Relaxed structures: Co5Ni

A uniaxial stress strained Co5Ni along [100]. Positive strain is tensile. The atoms and the rest of the lattice relaxed, so that the only stress is the imposed one.

Co5Ni (Cmmm), spin-polarized, relaxed in r2SCAN+rVV10:
{"group": "Cmmm", "cell": {"a": 3.503, "b": 10.394, "c": 3.509}, "sites": [["Co", "2a", 0, 0, 0], ["Co", "4i", 0, 0.3337, 0], ["Co", "4j", 0, 0.1666, 0.5], ["Ni", "2c", 0, 0.5, 0.5]]}

Co5Ni (Cmmm), spin-polarized, relaxed in HSEsol:
{"group": "Cmmm", "cell": {"a": 3.472, "b": 10.79, "c": 3.5}, "sites": [["Co", "2a", 0, 0, 0], ["Co", "4i", 0, 0.3345, 0], ["Co", "4j", 0, 0.1648, 0.5], ["Ni", "2c", 0, 0.5, 0.5]]}

Co5Ni (Cmmm), -0.8% uniaxial strain along [100], spin-polarized, relaxed in r2SCAN:
{"group": "Cmmm", "cell": {"a": 3.483, "b": 10.52, "c": 3.523}, "sites": [["Co", "2a", 0, 0, 0], ["Co", "4i", 0, 0.3336, 0], ["Co", "4j", 0, 0.1668, 0.5], ["Ni", "2c", 0, 0.5, 0.5]]}

Co5Ni (Cmmm), -0.8% uniaxial strain along [100], spin-polarized, relaxed in PBEsol:
{"group": "Cmmm", "cell": {"a": 3.443, "b": 10.38, "c": 3.486}, "sites": [["Co", "2a", 0, 0, 0], ["Co", "4i", 0, 0.3335, 0], ["Co", "4j", 0, 0.1671, 0.5], ["Ni", "2c", 0, 0.5, 0.5]]}

Co5Ni (Cmmm), -0.8% uniaxial strain along [100], spin-polarized, relaxed in r2SCAN+rVV10:
{"group": "Cmmm", "cell": {"a": 3.475, "b": 10.451, "c": 3.514}, "sites": [["Co", "2a", 0, 0, 0], ["Co", "4i", 0, 0.3337, 0], ["Co", "4j", 0, 0.1667, 0.5], ["Ni", "2c", 0, 0.5, 0.5]]}

Co5Ni (Cmmm), -0.8% uniaxial strain along [100], spin-polarized, relaxed in HSEsol:
{"group": "Cmmm", "cell": {"a": 3.443, "b": 10.821, "c": 3.514}, "sites": [["Co", "2a", 0, 0, 0], ["Co", "4i", 0, 0.3344, 0], ["Co", "4j", 0, 0.1648, 0.5], ["Ni", "2c", 0, 0.5, 0.5]]}

Co5Ni (Cmmm), +0.8% uniaxial strain along [100], spin-polarized, relaxed in r2SCAN:
{"group": "Cmmm", "cell": {"a": 3.539, "b": 10.426, "c": 3.509}, "sites": [["Co", "2a", 0, 0, 0], ["Co", "4i", 0, 0.3337, 0], ["Co", "4j", 0, 0.1666, 0.5], ["Ni", "2c", 0, 0.5, 0.5]]}

Co5Ni (Cmmm), +0.8% uniaxial strain along [100], spin-polarized, relaxed in PBEsol:
{"group": "Cmmm", "cell": {"a": 3.499, "b": 10.318, "c": 3.465}, "sites": [["Co", "2a", 0, 0, 0], ["Co", "4i", 0, 0.3334, 0], ["Co", "4j", 0, 0.167, 0.5], ["Ni", "2c", 0, 0.5, 0.5]]}

Co5Ni (Cmmm), +0.8% uniaxial strain along [100], spin-polarized, relaxed in r2SCAN+rVV10:
{"group": "Cmmm", "cell": {"a": 3.531, "b": 10.316, "c": 3.511}, "sites": [["Co", "2a", 0, 0, 0], ["Co", "4i", 0, 0.3338, 0], ["Co", "4j", 0, 0.1665, 0.5], ["Ni", "2c", 0, 0.5, 0.5]]}

Co5Ni (Cmmm), +0.8% uniaxial strain along [100], spin-polarized, relaxed in HSEsol:
{"group": "Cmmm", "cell": {"a": 3.499, "b": 10.767, "c": 3.482}, "sites": [["Co", "2a", 0, 0, 0], ["Co", "4i", 0, 0.3345, 0], ["Co", "4j", 0, 0.1647, 0.5], ["Ni", "2c", 0, 0.5, 0.5]]}

Co5Ni (Cmmm), +1.6% uniaxial strain along [100], spin-polarized, relaxed in r2SCAN:
{"group": "Cmmm", "cell": {"a": 3.567, "b": 10.315, "c": 3.519}, "sites": [["Co", "2a", 0, 0, 0], ["Co", "4i", 0, 0.3338, 0], ["Co", "4j", 0, 0.1664, 0.5], ["Ni", "2c", 0, 0.5, 0.5]]}

Co5Ni (Cmmm), +1.6% uniaxial strain along [100], spin-polarized, relaxed in PBEsol:
{"group": "Cmmm", "cell": {"a": 3.526, "b": 10.287, "c": 3.456}, "sites": [["Co", "2a", 0, 0, 0], ["Co", "4i", 0, 0.3333, 0], ["Co", "4j", 0, 0.167, 0.5], ["Ni", "2c", 0, 0.5, 0.5]]}

Co5Ni (Cmmm), +1.6% uniaxial strain along [100], spin-polarized, relaxed in r2SCAN+rVV10:
{"group": "Cmmm", "cell": {"a": 3.559, "b": 10.253, "c": 3.509}, "sites": [["Co", "2a", 0, 0, 0], ["Co", "4i", 0, 0.3337, 0], ["Co", "4j", 0, 0.1665, 0.5], ["Ni", "2c", 0, 0.5, 0.5]]}

Co5Ni (Cmmm), +1.6% uniaxial strain along [100], spin-polarized, relaxed in HSEsol:
{"group": "Cmmm", "cell": {"a": 3.526, "b": 10.745, "c": 3.467}, "sites": [["Co", "2a", 0, 0, 0], ["Co", "4i", 0, 0.3346, 0], ["Co", "4j", 0, 0.1646, 0.5], ["Ni", "2c", 0, 0.5, 0.5]]}

Co5Ni (Cmmm), +1.6% uniaxial strain along [100], other dimensions held, spin-polarized, relaxed in r2SCAN:
{"group": "Cmmm", "cell": {"a": 3.567, "b": 10.475, "c": 3.515}, "sites": [["Co", "2a", 0, 0, 0], ["Co", "4i", 0, 0.3337, 0], ["Co", "4j", 0, 0.1665, 0.5], ["Ni", "2c", 0, 0.5, 0.5]]}

Co5Ni (Cmmm), +1.6% uniaxial strain along [100], other dimensions held, spin-polarized, relaxed in PBEsol:
{"group": "Cmmm", "cell": {"a": 3.526, "b": 10.348, "c": 3.475}, "sites": [["Co", "2a", 0, 0, 0], ["Co", "4i", 0, 0.3333, 0], ["Co", "4j", 0, 0.167, 0.5], ["Ni", "2c", 0, 0.5, 0.5]]}

Co5Ni (Cmmm), +1.6% uniaxial strain along [100], other dimensions held, spin-polarized, relaxed in r2SCAN+rVV10:
{"group": "Cmmm", "cell": {"a": 3.559, "b": 10.395, "c": 3.508}, "sites": [["Co", "2a", 0, 0, 0], ["Co", "4i", 0, 0.3338, 0], ["Co", "4j", 0, 0.1664, 0.5], ["Ni", "2c", 0, 0.5, 0.5]]}

Co5Ni (Cmmm), +1.6% uniaxial strain along [100], other dimensions held, spin-polarized, relaxed in HSEsol:
{"group": "Cmmm", "cell": {"a": 3.526, "b": 10.793, "c": 3.497}, "sites": [["Co", "2a", 0, 0, 0], ["Co", "4i", 0, 0.3347, 0], ["Co", "4j", 0, 0.1646, 0.5], ["Ni", "2c", 0, 0.5, 0.5]]}
